Relaxed structures: CrTi5HfN7

In CrTi5HfN7, every Hf atom was replaced by Zr or Mo. Each began in the structure of CrTi5HfN7, and the atoms and the lattice relaxed within its symmetry.

CrTi5HfN7 (R3m), spin-polarized, relaxed in r2SCAN:
{"group": "R3m", "cell": {"a": 3.03, "c": 51.34}, "sites": [["Cr", "3a", 0, 0, 0.4262], ["Hf", "3a", 0, 0, 0.1422], ["N", "3a", 0, 0, 0.0712], ["N", "3a", 0, 0, 0.2155], ["N", "3a", 0, 0, 0.3573], ["N", "3a", 0, 0, 0.5012], ["N", "3a", 0, 0, 0.6432], ["N", "3a", 0, 0, 0.7827], ["N", "3a", 0, 0, 0.9294], ["Ti", "3a", 0, 0, 0.0002], ["Ti", "3a", 0, 0, 0.2862], ["Ti", "3a", 0, 0, 0.5724], ["Ti", "3a", 0, 0, 0.7136], ["Ti", "3a", 0, 0, 0.8586]]}

CrTi5ZrN7 (R3m), spin-polarized, relaxed in r2SCAN:
{"group": "R3m", "cell": {"a": 3.03, "c": 51.563}, "sites": [["Cr", "3a", 0, 0, 0.5738], ["N", "3a", 0, 0, 0.0704], ["N", "3a", 0, 0, 0.2186], ["N", "3a", 0, 0, 0.3568], ["N", "3a", 0, 0, 0.4975], ["N", "3a", 0, 0, 0.643], ["N", "3a", 0, 0, 0.7841], ["N", "3a", 0, 0, 0.9296], ["Ti", "3a", 0, 0, 0.1412], ["Ti", "3a", 0, 0, 0.2866], ["Ti", "3a", 0, 0, 0.4272], ["Ti", "3a", 0, 0, 0.7137], ["Ti", "3a", 0, 0, 0.9999], ["Zr", "3a", 0, 0, 0.8578]]}

CrTi5MoN7 (R3m), spin-polarized, unstable to distortion according to a learned potential, relaxed in r2SCAN:
{"group": "R3m", "cell": {"a": 2.982, "c": 51.703}, "sites": [["Cr", "3a", 0, 0, 0.5733], ["Mo", "3a", 0, 0, 0.8571], ["N", "3a", 0, 0, 0.0709], ["N", "3a", 0, 0, 0.217], ["N", "3a", 0, 0, 0.357], ["N", "3a", 0, 0, 0.4982], ["N", "3a", 0, 0, 0.6427], ["N", "3a", 0, 0, 0.7852], ["N", "3a", 0, 0, 0.9287], ["Ti", "3a", 0, 0, 0.1419], ["Ti", "3a", 0, 0, 0.2863], ["Ti", "3a", 0, 0, 0.4279], ["Ti", "3a", 0, 0, 0.7139], ["Ti", "3a", 0, 0, 0.9998]]}

CrTi5MoN7 (R3m), held on the lattice of CrTi5HfN7, spin-polarized, relaxed in PBEsol:
{"group": "R3m", "cell": {"a": 3.012, "c": 50.655}, "sites": [["Cr", "3a", 0, 0, 0.574], ["Mo", "3a", 0, 0, 0.8577], ["N", "3a", 0, 0, 0.071], ["N", "3a", 0, 0, 0.2168], ["N", "3a", 0, 0, 0.3566], ["N", "3a", 0, 0, 0.4993], ["N", "3a", 0, 0, 0.642], ["N", "3a", 0, 0, 0.7858], ["N", "3a", 0, 0, 0.9275], ["Ti", "3a", 0, 0, 0.1429], ["Ti", "3a", 0, 0, 0.2848], ["Ti", "3a", 0, 0, 0.4282], ["Ti", "3a", 0, 0, 0.7138], ["Ti", "3a", 0, 0, 0.9996]]}

CrTi5MoN7 (R3m), held on the lattice of CrTi5HfN7, spin-polarized, relaxed in r2SCAN:
{"group": "R3m", "cell": {"a": 3.03, "c": 51.339}, "sites": [["Cr", "3a", 0, 0, 0.573], ["Mo", "3a", 0, 0, 0.8568], ["N", "3a", 0, 0, 0.071], ["N", "3a", 0, 0, 0.2166], ["N", "3a", 0, 0, 0.357], ["N", "3a", 0, 0, 0.4984], ["N", "3a", 0, 0, 0.6426], ["N", "3a", 0, 0, 0.7856], ["N", "3a", 0, 0, 0.9284], ["Ti", "3a", 0, 0, 0.1426], ["Ti", "3a", 0, 0, 0.2862], ["Ti", "3a", 0, 0, 0.4279], ["Ti", "3a", 0, 0, 0.7142], ["Ti", "3a", 0, 0, 0.9997]]}
